Relaxed structures: Ge3Si

One point defect at a time was put into Ge3Si: Si vacancy; Ge-on-Si antisite; Ge interstitial. The perfect cell has 36 atoms. Its lattice was held, and the atoms relaxed.

A neutral Si vacancy in Ge3Si (P3m1), 36-atom cell, spin-polarized, relaxed in PBEsol (GPAW):
{"group": "R3m", "cell": {"a": 11.879, "c": 19.582}, "sites": [["Ge", "3a", 0, 0, 0.311], ["Ge", "3a", 0, 0, 0.646], ["Ge", "3a", 0, 0, 0.9506], ["Ge", "9b", 0.2093, 0.1047, 0.8203], ["Ge", "9b", 0.2122, 0.1061, 0.0164], ["Ge", "9b", 0.2202, 0.1101, 0.1451], ["Ge", "9b", 0.2207, 0.1103, 0.4807], ["Ge", "9b", 0.2211, 0.1105, 0.6927], ["Ge", "9b", 0.222, 0.111, 0.3549], ["Ge", "18c", 0.0001, 0.3328, 0.6452], ["Si", "3a", 0, 0, 0.1873], ["Si", "3a", 0, 0, 0.5226], ["Si", "18c", 0.0009, 0.3352, 0.5211]]}

A neutral Ge-on-Si antisite in Ge3Si (P3m1), 36-atom cell, relaxed in PBEsol (GPAW):
{"group": "R3m", "cell": {"a": 11.879, "c": 19.582}, "sites": [["Ge", "3a", 0, 0, 0.3109], ["Ge", "3a", 0, 0, 0.6443], ["Ge", "3a", 0, 0, 0.8545], ["Ge", "3a", 0, 0, 0.9799], ["Ge", "9b", 0.2206, 0.4412, 0.4797], ["Ge", "9b", 0.2219, 0.4437, 0.6883], ["Ge", "9b", 0.222, 0.444, 0.3539], ["Ge", "9b", 0.222, 0.4441, 0.8141], ["Ge", "9b", 0.2222, 0.1111, 0.3544], ["Ge", "9b", 0.2222, 0.4444, 0.1472], ["Ge", "18c", 0.0001, 0.3336, 0.6441], ["Si", "3a", 0, 0, 0.1874], ["Si", "3a", 0, 0, 0.5208], ["Si", "18c", 0.0005, 0.3335, 0.1874]]}

A neutral Ge interstitial in Ge3Si (P3m1), 36-atom cell, relaxed in PBEsol (GPAW):
37
Lattice="6.8584 6.5272 0 3.4292 -6.5272 5.9395 3.4292 -6.5272 -5.9395" pbc="T T T"
Ge 6.821 -6.05 -3.963
Si 6.768 -3.641 -3.973
Ge 4.57 -6.937 -3.888
Ge 4.509 -2.83 -3.937
Ge 7.91 -6.934 -1.98
Ge 10.236 -6.125 -1.98
Ge 3.357 -6.05 -1.98
Si 3.369 -3.636 -1.98
Ge 10.115 -3.626 -1.98
Ge 7.777 -2.794 -1.98
Ge 7.921 -0.346 -1.98
Ge 7.943 3.68 -1.98
Ge 4.57 -6.937 -0.071
Si 6.811 -10.196 0.01
Ge 11.377 -6.912 0.043
Ge 6.821 -6.05 0.003
Si 6.768 -3.641 0.013
Ge 11.384 -2.871 0.028
Ge 4.509 -2.83 -0.022
Ge 4.512 -0.367 -0.014
Ge 6.781 0.494 -0.008
Si 6.788 2.897 -0.019
Ge 4.517 3.673 0.012
Ge 6.834 -12.621 0.057
Ge 3.405 -6.094 1.923
Ge 7.948 -0.384 1.937
Ge 7.941 -6.894 1.994
Ge 10.21 -6.034 1.988
Si 3.382 -3.669 1.97
Si 10.217 -3.63 1.999
Ge 7.946 -2.854 1.968
Ge 7.955 3.656 1.952
Ge 4.529 -6.899 3.96
Ge 6.804 -6.031 3.96
Si 6.839 -3.624 3.96
Ge 4.541 -2.881 3.96
Si 9.074 1.773 3.96
